Relaxed structures: Y2CrMnO6

Biaxial strain was applied to Y2CrMnO6 in the (10-10) plane. Positive strain is tensile. The atoms and the rest of the lattice relaxed, so that the only stress is the imposed one.

Y2CrMnO6 (P-6m2), spin-polarized, unstable to distortion according to a learned potential, relaxed in PBE (VASP):
{"group": "P-6m2", "cell": {"a": 3.545, "c": 11.665}, "sites": [["Cr", "1b", 0, 0, 0.5], ["Mn", "1e", "2/3", "1/3", 0], ["O", "1c", "1/3", "2/3", 0], ["O", "1d", "1/3", "2/3", 0.5], ["O", "2g", 0, 0, 0.3332], ["O", "2i", "2/3", "1/3", 0.1614], ["Y", "2h", "1/3", "2/3", 0.2485]]}

Y2CrMnO6 (P-6m2), -2.4% biaxial strain in the (10-10) plane, spin-polarized, relaxed in PBE (VASP):
{"group": "Amm2", "cell": {"a": 11.385, "b": 3.46, "c": 6.302}, "sites": [["Cr", "2b", 0.5, 0, 0.3308], ["Mn", "2a", 0, 0, 0.9958], ["O", "2a", 0, 0, 0.676], ["O", "2b", 0.5, 0, 0.6629], ["O", "4c", 0.1632, 0, 0.9962], ["O", "4c", 0.3321, 0, 0.3374], ["Y", "4c", 0.2483, 0, 0.667]]}

Y2CrMnO6 (P-6m2), -1.2% biaxial strain in the (10-10) plane, spin-polarized, relaxed in PBE (VASP):
{"group": "Amm2", "cell": {"a": 11.525, "b": 3.503, "c": 6.219}, "sites": [["Cr", "2b", 0.5, 0, 0.3328], ["Mn", "2a", 0, 0, 0.9978], ["O", "2a", 0, 0, 0.6719], ["O", "2b", 0.5, 0, 0.6641], ["O", "4c", 0.1622, 0, 0.998], ["O", "4c", 0.3326, 0, 0.3353], ["Y", "4c", 0.2485, 0, 0.6667]]}

Y2CrMnO6 (P-6m2), +1.2% biaxial strain in the (10-10) plane, spin-polarized, relaxed in PBE (VASP):
{"group": "Amm2", "cell": {"a": 11.805, "b": 3.588, "c": 6.063}, "sites": [["Cr", "2b", 0.5, 0, 0.6663], ["Mn", "2a", 0, 0, 0.998], ["O", "2a", 0, 0, 0.3388], ["O", "2b", 0.5, 0, 0.3305], ["O", "4c", 0.1606, 0, 0.9979], ["O", "4c", 0.3338, 0, 0.6686], ["Y", "4c", 0.2484, 0, 0.3334]]}

Y2CrMnO6 (P-6m2), +2.4% biaxial strain in the (10-10) plane, spin-polarized, relaxed in PBE (VASP):
{"group": "Amm2", "cell": {"a": 11.945, "b": 3.63, "c": 5.987}, "sites": [["Cr", "2b", 0.5, 0, 0.6645], ["Mn", "2a", 0, 0, 0.9879], ["O", "2a", 0, 0, 0.3565], ["O", "2b", 0.5, 0, 0.328], ["O", "4c", 0.1605, 0, 0.9953], ["O", "4c", 0.335, 0, 0.6698], ["Y", "4c", 0.2477, 0, 0.3331]]}

Y2CrMnO6 (P-6m2), +2.4% biaxial strain in the (10-10) plane, other dimensions held, spin-polarized, relaxed in PBE (VASP):
{"group": "Amm2", "cell": {"a": 11.945, "b": 3.63, "c": 6.14}, "sites": [["Cr", "2b", 0.5, 0, 0.6658], ["Mn", "2a", 0, 0, 0.9992], ["O", "2a", 0, 0, 0.3375], ["O", "2b", 0.5, 0, 0.3311], ["O", "4c", 0.1603, 0, 0.9983], ["O", "4c", 0.3338, 0, 0.6682], ["Y", "4c", 0.2483, 0, 0.3333]]}
